Crystal record: Hf2CoPd (Fm-3m)

Hf2CoPd was derived from HfPt (Pm-3m) by replacing Pt by Co, then replacing 50% of the Co by Pd in an ordered pattern.

We optimised the atoms and lattice with plane-wave PBEsol in VASP, keeping the symmetry. For comparison we relaxed it with the machine-learned potential PET-OMat-S and r2SCAN (GPAW).

Computing times, on virtual CPUs of a shared server
Method | k-points | One run
PBEsol (VASP) | 11×11×11 | not given
r2SCAN (GPAW) | 11×11×11 | 4.9 min on 8 CPUs
PET-OMat-S | n/a | under 1 s on 1 CPU
One run is the wall time to compute the 4-atom cell from scratch, at fixed geometry with those k-points, plus any analysis of its bands, orbitals and charges, which differs between methods.

The density of states is a broadened average over interpolated bands, and can be 20% or more from the value at the Fermi level itself. Bulk Hf2CoPd was computed with parallel spins. At its relaxed geometry under PBEsol, the lower of two antiparallel starts ends within 15 meV per magnetic atom, so the true order is left open.

The crystal is cubic (Fm-3m). Its primitive cell in extended XYZ format, in Å:
4
Lattice="3.2011 0 3.2011 0 3.2011 3.2011 -3.2011 0 3.2011" pbc="T T T"
Hf 0 0 0
Hf 0 0 3.201
Pd -1.601 1.601 4.802
Co 1.601 1.601 4.802

At 0 K, PBEsol finds no imaginary vibration at the zone centre, though PET-OMat-S finds a vibration that is very soft or unstable. Its PBEsol energy of mixing from HfCo and HfPd in the Pm-3m structure is +40 meV/atom. That counts from a cell that was computed with no moment, though it may have one.

Property | PBEsol | PET-OMat-S | r2SCAN
Formation energy (eV/atom) | −0.476 | −0.464 | n/a
Spin moment per atom (μB) | 0.11 | n/a | 0.15
Volume per atom (Å³) | 16.40 | 17.06 | 17.18
Bulk modulus (GPa) | 167 | 151 | 156
Density of states within 0.4 eV of E_F (states/eV per atom) | 0.92 | n/a | 0.74
Shear modulus (GPa) | 35 | 27 | 50

It has no band gap in PBEsol, and the states at the Fermi level are mainly Hf d and Co d. In Quantum ESPRESSO, PBEsol gives a spin moment per atom of 0.04 μB.